Relaxed structures: Cs2SrCdCl6

In Cs2SrCdCl6, every Cd atom was replaced by Ca, Hg or Pb. Each began in the structure of Cs2SrCdCl6, and the atoms and the lattice relaxed within its symmetry.

Cs2SrCdCl6 (Fm-3m), relaxed in PBEsol (VASP):
{"group": "Fm-3m", "cell": {"a": 10.805}, "sites": [["Cd", "4b", 0, 0, 0.5], ["Cl", "24e", 0, 0, 0.2595], ["Cs", "8c", 0.25, 0.25, 0.25], ["Sr", "4a", 0, 0, 0]]}

Cs2SrCdCl6 (Fm-3m), relaxed in LDA (GPAW):
{"group": "Fm-3m", "cell": {"a": 10.6}, "sites": [["Cd", "4b", 0, 0, 0.5], ["Cl", "24e", 0, 0, 0.2597], ["Cs", "8c", 0.25, 0.25, 0.25], ["Sr", "4a", 0, 0, 0]]}

Cs2SrCaCl6 (Fm-3m), relaxed in PBEsol (VASP):
{"group": "Fm-3m", "cell": {"a": 10.963}, "sites": [["Ca", "4b", 0, 0, 0.5], ["Cl", "24e", 0, 0, 0.256], ["Cs", "8c", 0.25, 0.25, 0.25], ["Sr", "4a", 0, 0, 0]]}

Cs2SrCaCl6 (Fm-3m), relaxed in r2SCAN (VASP):
{"group": "Fm-3m", "cell": {"a": 11.073}, "sites": [["Ca", "4b", 0, 0, 0.5], ["Cl", "24e", 0, 0, 0.256], ["Cs", "8c", 0.25, 0.25, 0.25], ["Sr", "4a", 0, 0, 0]]}

Cs2SrCaCl6 (Fm-3m), relaxed in LDA (GPAW):
{"group": "Fm-3m", "cell": {"a": 10.755}, "sites": [["Ca", "4b", 0, 0, 0.5], ["Cl", "24e", 0, 0, 0.2561], ["Cs", "8c", 0.25, 0.25, 0.25], ["Sr", "4a", 0, 0, 0]]}

Cs2SrHgCl6 (Fm-3m), relaxed in PBEsol (VASP):
{"group": "Fm-3m", "cell": {"a": 10.885}, "sites": [["Cl", "24e", 0, 0, 0.2574], ["Cs", "8c", 0.25, 0.25, 0.25], ["Hg", "4b", 0, 0, 0.5], ["Sr", "4a", 0, 0, 0]]}

Cs2SrHgCl6 (Fm-3m), relaxed in r2SCAN (VASP):
{"group": "Fm-3m", "cell": {"a": 10.991}, "sites": [["Cl", "24e", 0, 0, 0.2575], ["Cs", "8c", 0.25, 0.25, 0.25], ["Hg", "4b", 0, 0, 0.5], ["Sr", "4a", 0, 0, 0]]}

Cs2SrHgCl6 (Fm-3m), relaxed in LDA (GPAW):
{"group": "Fm-3m", "cell": {"a": 10.69}, "sites": [["Cl", "24e", 0, 0, 0.2572], ["Cs", "8c", 0.25, 0.25, 0.25], ["Hg", "4b", 0, 0, 0.5], ["Sr", "4a", 0, 0, 0]]}

Cs2SrPbCl6 (Fm-3m), unstable to distortion according to a learned potential, relaxed in PBEsol (VASP):
{"group": "Fm-3m", "cell": {"a": 11.249}, "sites": [["Cl", "24e", 0, 0, 0.2495], ["Cs", "8c", 0.25, 0.25, 0.25], ["Pb", "4b", 0, 0, 0.5], ["Sr", "4a", 0, 0, 0]]}

Cs2SrPbCl6 (Fm-3m), unstable to distortion according to a learned potential, relaxed in r2SCAN (VASP):
{"group": "Fm-3m", "cell": {"a": 11.352}, "sites": [["Cl", "24e", 0, 0, 0.2495], ["Cs", "8c", 0.25, 0.25, 0.25], ["Pb", "4b", 0, 0, 0.5], ["Sr", "4a", 0, 0, 0]]}

Cs2SrPbCl6 (Fm-3m), unstable to distortion according to a learned potential, relaxed in LDA (GPAW):
{"group": "Fm-3m", "cell": {"a": 11.041}, "sites": [["Cl", "24e", 0, 0, 0.2493], ["Cs", "8c", 0.25, 0.25, 0.25], ["Pb", "4b", 0, 0, 0.5], ["Sr", "4a", 0, 0, 0]]}

Cs2SrPbCl6 (Fm-3m), held on the lattice of Cs2SrCdCl6, relaxed in HSE06 (VASP):
{"group": "Fm-3m", "cell": {"a": 10.966}, "sites": [["Cl", "24e", 0, 0, 0.2492], ["Cs", "8c", 0.25, 0.25, 0.25], ["Pb", "4b", 0, 0, 0.5], ["Sr", "4a", 0, 0, 0]]}

Cs2SrPbCl6 (Fm-3m), held on the lattice of Cs2SrCdCl6, relaxed in PBEsol (VASP):
{"group": "Fm-3m", "cell": {"a": 10.805}, "sites": [["Cl", "24e", 0, 0, 0.249], ["Cs", "8c", 0.25, 0.25, 0.25], ["Pb", "4b", 0, 0, 0.5], ["Sr", "4a", 0, 0, 0]]}

Cs2SrPbCl6 (Fm-3m), held on the lattice of Cs2SrCdCl6, relaxed in r2SCAN (VASP):
{"group": "Fm-3m", "cell": {"a": 10.91}, "sites": [["Cl", "24e", 0, 0, 0.2491], ["Cs", "8c", 0.25, 0.25, 0.25], ["Pb", "4b", 0, 0, 0.5], ["Sr", "4a", 0, 0, 0]]}

Cs2SrPbCl6 (Fm-3m), held on the lattice of Cs2SrCdCl6, relaxed in LDA (GPAW):
{"group": "Fm-3m", "cell": {"a": 10.6}, "sites": [["Cl", "24e", 0, 0, 0.2489], ["Cs", "8c", 0.25, 0.25, 0.25], ["Pb", "4b", 0, 0, 0.5], ["Sr", "4a", 0, 0, 0]]}
